Relaxed structures: Ga2Al2GeO8

A uniaxial stress strained Ga2Al2GeO8 along [010]. Positive strain is tensile. Indices refer to the conventional cell of the ordered crystal (C2/m). The atoms and the rest of the lattice relaxed, so that the only stress is the imposed one.

Ga2Al2GeO8 (C2/m), -0.5% uniaxial strain along [010], relaxed in PBEsol (VASP):
{"group": "C2/m", "cell": {"a": 11.955, "b": 2.94, "c": 9.307, "beta": 124.98}, "sites": [["Al", "4i", 0.2436, 0, 0.6361], ["Ga", "4i", 0.0387, 0.5, 0.7158], ["Ge", "2a", 0, 0, 0], ["O", "4i", 0.067, 0.5, 0.9329], ["O", "4i", 0.1154, 0, 0.6906], ["O", "4i", 0.1489, 0.5, 0.4645], ["O", "4i", 0.1595, 0, 0.2234]]}

Ga2Al2GeO8 (C2/m), +0.5% uniaxial strain along [010], relaxed in PBEsol (VASP):
{"group": "C2/m", "cell": {"a": 11.901, "b": 2.969, "c": 9.286, "beta": 124.91}, "sites": [["Al", "4i", 0.244, 0, 0.6362], ["Ga", "4i", 0.0396, 0.5, 0.7163], ["Ge", "2a", 0, 0, 0], ["O", "4i", 0.0673, 0.5, 0.9333], ["O", "4i", 0.1154, 0, 0.6908], ["O", "4i", 0.1487, 0.5, 0.4645], ["O", "4i", 0.1596, 0, 0.2236]]}

Ga2Al2GeO8 (C2/m), +1% uniaxial strain along [010], relaxed in PBEsol (VASP):
{"group": "C2/m", "cell": {"a": 11.875, "b": 2.984, "c": 9.276, "beta": 124.88}, "sites": [["Al", "4i", 0.2442, 0, 0.6363], ["Ga", "4i", 0.0401, 0.5, 0.7165], ["Ge", "2a", 0, 0, 0], ["O", "4i", 0.0674, 0.5, 0.9335], ["O", "4i", 0.1154, 0, 0.691], ["O", "4i", 0.1486, 0.5, 0.4645], ["O", "4i", 0.1596, 0, 0.2237]]}

Ga2Al2GeO8 (C2/m), +1% uniaxial strain along [010], other dimensions held, relaxed in PBEsol (VASP):
{"group": "C2/m", "cell": {"a": 11.929, "b": 2.984, "c": 9.296, "beta": 124.94}, "sites": [["Al", "4i", 0.2441, 0, 0.6365], ["Ga", "4i", 0.0396, 0.5, 0.7158], ["Ge", "2a", 0, 0, 0], ["O", "4i", 0.0662, 0.5, 0.9323], ["O", "4i", 0.115, 0, 0.6905], ["O", "4i", 0.1489, 0.5, 0.4644], ["O", "4i", 0.1601, 0, 0.2232]]}
